Computed properties of Ti3Ge2Si (P63/mmc)

Ti3Ge2Si was derived from Ti3C2Si (P63/mmc) by replacing C by Ge.

The geometry is from PBE (VASP, 520 eV cutoff) under symmetry constraints. Values from the machine-learned potential PET-MAD-S 1.6 follow a separate relaxation.

Computing times, on virtual CPUs of a shared server
Method | k-points | One run
PBE (VASP) | 11×11×2 | 4.1 min on 2 CPUs
PET-MAD-S 1.6 | n/a | under 1 s on 1 CPU
One run is the wall time to compute the 12-atom cell from scratch, at fixed geometry with those k-points, plus any analysis of its bands, orbitals and charges, which differs between methods.

The density of states is a broadened average over interpolated bands, and can be 20% or more from the value at the Fermi level itself.

The crystal is hexagonal (P63/mmc). Its primitive cell in extended XYZ format, in Å:
12
Lattice="0 -3.0875 1.7826 0 3.0875 1.7826 -18.8922 0 0" pbc="T T T"
Ge -7.875 1.029 1.783
Ge -17.321 -1.029 1.783
Ge -1.571 1.029 1.783
Ge -11.017 -1.029 1.783
Si -14.169 0 0
Si -4.723 0 0
Ti -6.332 -1.029 1.783
Ti -15.778 1.029 1.783
Ti -12.56 1.029 1.783
Ti -3.114 -1.029 1.783
Ti -9.446 0 0
Ti 0 0 0

Formation energy (eV/atom): PBE gives −0.450, PET-MAD-S 1.6 gives −0.502
Volume per atom (Å³): PBE gives 17.33, PET-MAD-S 1.6 gives 17.11
Bulk modulus (GPa): PET-MAD-S 1.6 gives 112
Density of states within 0.4 eV of E_F (states/eV per atom): PBE gives 0.39

It has no band gap in PBE, and the states at the Fermi level are mainly Ti d.

At 0 K, PET-MAD-S 1.6 finds no imaginary vibration in a supercell of 48 atoms.